Relaxed structures: Ag12Zn3Al

One point defect at a time was put into Ag12Zn3Al: Zn vacancy (site 1 of 2); Zn vacancy (site 2 of 2). The perfect cell has 32 atoms. Its lattice was held, and the atoms relaxed.

A neutral Zn vacancy (site 1 of 2) in Ag12Zn3Al (P4/mmm), 32-atom cell, relaxed in r2SCAN:
{"group": "I4/mmm", "cell": {"a": 5.754, "c": 31.941}, "sites": [["Ag", "4c", 0, 0.5, 0], ["Ag", "4d", 0, 0.5, 0.25], ["Ag", "8g", 0, 0.5, 0.1236], ["Ag", "16m", 0.2493, 0.2493, 0.0613], ["Ag", "16m", 0.2495, 0.2495, 0.1869], ["Al", "4e", 0, 0, 0.25], ["Zn", "2b", 0, 0, 0.5], ["Zn", "4e", 0, 0, 0.123], ["Zn", "4e", 0, 0, 0.3752]]}

A neutral Zn vacancy (site 1 of 2) in Ag12Zn3Al (P4/mmm), 32-atom cell, relaxed in PBEsol:
{"group": "I4/mmm", "cell": {"a": 5.695, "c": 31.648}, "sites": [["Ag", "4c", 0, 0.5, 0], ["Ag", "4d", 0, 0.5, 0.25], ["Ag", "8g", 0, 0.5, 0.1235], ["Ag", "16m", 0.2491, 0.2491, 0.0612], ["Ag", "16m", 0.2497, 0.2497, 0.1868], ["Al", "4e", 0, 0, 0.2499], ["Zn", "2b", 0, 0, 0.5], ["Zn", "4e", 0, 0, 0.1231], ["Zn", "4e", 0, 0, 0.3757]]}

A neutral Zn vacancy (site 2 of 2) in Ag12Zn3Al (P4/mmm), 32-atom cell, relaxed in r2SCAN:
{"group": "I4mm", "cell": {"a": 5.754, "c": 31.941}, "sites": [["Ag", "4b", 0, 0.5, 0.0011], ["Ag", "4b", 0, 0.5, 0.1247], ["Ag", "4b", 0, 0.5, 0.249], ["Ag", "4b", 0, 0.5, 0.3753], ["Ag", "8c", 0.2491, 0.2491, 0.1864], ["Ag", "8c", 0.2494, 0.2494, 0.9382], ["Ag", "8c", 0.2494, 0.2494, 0.0634], ["Ag", "8c", 0.2495, 0.2495, 0.312], ["Al", "2a", 0, 0, 0.2483], ["Al", "2a", 0, 0, 0.7494], ["Zn", "2a", 0, 0, 0.002], ["Zn", "2a", 0, 0, 0.3752], ["Zn", "2a", 0, 0, 0.4999], ["Zn", "2a", 0, 0, 0.625], ["Zn", "2a", 0, 0, 0.8751]]}

A neutral Zn vacancy (site 2 of 2) in Ag12Zn3Al (P4/mmm), 32-atom cell, relaxed in PBEsol:
{"group": "I4mm", "cell": {"a": 5.695, "c": 31.648}, "sites": [["Ag", "4b", 0, 0.5, 0.0012], ["Ag", "4b", 0, 0.5, 0.1246], ["Ag", "4b", 0, 0.5, 0.2489], ["Ag", "4b", 0, 0.5, 0.3754], ["Ag", "8c", 0.2488, 0.2488, 0.1862], ["Ag", "8c", 0.2491, 0.2491, 0.0635], ["Ag", "8c", 0.2496, 0.2496, 0.9383], ["Ag", "8c", 0.2497, 0.2497, 0.3121], ["Al", "2a", 0, 0, 0.2484], ["Al", "2a", 0, 0, 0.7492], ["Zn", "2a", 0, 0, 0.0017], ["Zn", "2a", 0, 0, 0.3754], ["Zn", "2a", 0, 0, 0.5003], ["Zn", "2a", 0, 0, 0.6247], ["Zn", "2a", 0, 0, 0.8753]]}
